Relaxed structures: Ni3Ge

Films of Ni3Ge with (311) faces were cut to different thicknesses. Each has the bulk's composition, and bare surfaces. The in-plane lattice was held at the bulk's, and all atoms relaxed.

The (311) surface of Ni3Ge (Pm-3m), 4.3 Å film, relaxed in r2SCAN:
16
Lattice="4.9959 0 0 -2.498 8.2848 0 0 0 16.1884" pbc="T T F"
Ge 0 6.411 6.41
Ni 2.498 6.161 6.511
Ge 2.498 3.903 7.026
Ni 0 4.123 7.031
Ni 1.208 1.936 7.133
Ni 3.788 1.936 7.133
Ni -1.249 7.939 7.671
Ni 1.249 7.939 7.671
Ni -1.249 5.618 8.517
Ni 1.249 5.618 8.517
Ni 1.29 3.336 9.056
Ni 3.706 3.336 9.056
Ni 2.498 1.149 9.157
Ge 0 1.369 9.163
Ni 2.498 7.396 9.678
Ge 0 7.146 9.778

The (311) surface of Ni3Ge (Pm-3m), 4.3 Å film, relaxed in PBEsol:
16
Lattice="4.985 0 0 -2.4925 8.2668 0 0 0 16.1884" pbc="T T F"
Ge 0 6.377 6.419
Ni 2.493 6.152 6.522
Ge 2.493 3.898 7.033
Ni 1.207 1.931 7.125
Ni 3.778 1.931 7.125
Ni 0 4.097 7.052
Ni -1.246 7.923 7.665
Ni 1.246 7.923 7.665
Ni -1.246 5.605 8.524
Ni 1.246 5.605 8.524
Ni 2.493 1.164 9.136
Ni 1.286 3.33 9.063
Ni 3.699 3.33 9.063
Ge 0 1.362 9.155
Ni 2.493 7.375 9.667
Ge 0 7.151 9.77

The (311) surface of Ni3Ge (Pm-3m), 5.3 Å film, relaxed in r2SCAN:
20
Lattice="4.9959 0 0 -2.498 8.2848 0 0 0 17.2513" pbc="T T F"
Ni 2.498 6.037 6.63
Ge 0 6.231 6.551
Ni 1.239 1.932 6.67
Ni 3.757 1.932 6.67
Ni 0 3.952 7.342
Ge 2.498 3.777 7.467
Ni -1.255 7.924 7.64
Ni 1.255 7.924 7.64
Ge 0 1.506 8.626
Ni 2.498 1.506 8.626
Ni -1.249 5.649 8.626
Ni 1.249 5.649 8.626
Ni 1.243 3.373 9.611
Ni 3.753 3.373 9.611
Ge 0 7.52 9.784
Ni 2.498 7.345 9.909
Ni 1.239 1.081 10.581
Ni 3.757 1.081 10.581
Ni 0 5.26 10.622
Ge 2.498 5.067 10.7

The (311) surface of Ni3Ge (Pm-3m), 5.3 Å film, relaxed in PBEsol:
20
Lattice="4.985 0 0 -2.4925 8.2668 0 0 0 17.2513" pbc="T T F"
Ni 2.493 6.024 6.633
Ge 0 6.198 6.559
Ni 1.239 1.92 6.667
Ni 3.746 1.92 6.667
Ni 0 3.925 7.361
Ge 2.493 3.767 7.475
Ni -1.253 7.907 7.632
Ni 1.253 7.907 7.632
Ge 0 1.503 8.626
Ni 2.493 1.503 8.626
Ni -1.246 5.636 8.626
Ni 1.246 5.636 8.626
Ni 1.239 3.366 9.619
Ni 3.746 3.366 9.619
Ge 0 7.506 9.776
Ni 2.493 7.348 9.89
Ni 1.239 1.086 10.584
Ni 3.746 1.086 10.584
Ni 0 5.249 10.619
Ge 2.493 5.074 10.693

The (311) surface of Ni3Ge (Pm-3m), 6.4 Å film, relaxed in r2SCAN:
24
Lattice="4.9959 0 0 -2.498 8.2848 0 0 0 18.3141" pbc="T T F"
Ge 0 6.183 6.575
Ni 1.229 1.927 6.706
Ni 3.767 1.927 6.706
Ni 2.498 5.949 6.712
Ni 0 3.984 7.396
Ge 2.498 3.738 7.461
Ni -1.249 7.919 7.506
Ni 1.249 7.919 7.506
Ni 2.498 1.414 8.691
Ge 0 1.511 8.661
Ni -1.243 5.666 8.754
Ni 1.243 5.666 8.754
Ni 1.243 3.372 9.56
Ni 3.753 3.372 9.56
Ni 2.498 7.624 9.623
Ge 0 7.527 9.653
Ni 1.249 1.119 10.808
Ni 3.747 1.119 10.808
Ni 0 5.054 10.918
Ge 2.498 5.3 10.853
Ni 2.498 3.089 11.603
Ni -1.229 7.111 11.608
Ni 1.229 7.111 11.608
Ge 0 2.855 11.739

The (311) surface of Ni3Ge (Pm-3m), 6.4 Å film, relaxed in PBEsol:
24
Lattice="4.985 0 0 -2.4925 8.2668 0 0 0 18.3141" pbc="T T F"
Ge 0 6.158 6.585
Ni 1.228 1.918 6.704
Ni 3.757 1.918 6.704
Ni 2.493 5.951 6.713
Ni 0 3.96 7.407
Ge 2.493 3.734 7.464
Ni -1.246 7.904 7.51
Ni 1.246 7.904 7.51
Ni 2.493 1.416 8.691
Ge 0 1.508 8.663
Ni -1.241 5.651 8.75
Ni 1.241 5.651 8.75
Ni 1.241 3.367 9.564
Ni 3.744 3.367 9.564
Ni 2.493 7.603 9.623
Ge 0 7.51 9.651
Ni 1.246 1.114 10.804
Ni 3.739 1.114 10.804
Ni 0 5.059 10.907
Ge 2.493 5.284 10.85
Ni 2.493 3.068 11.601
Ni -1.228 7.1 11.61
Ni 1.228 7.1 11.61
Ge 0 2.861 11.729
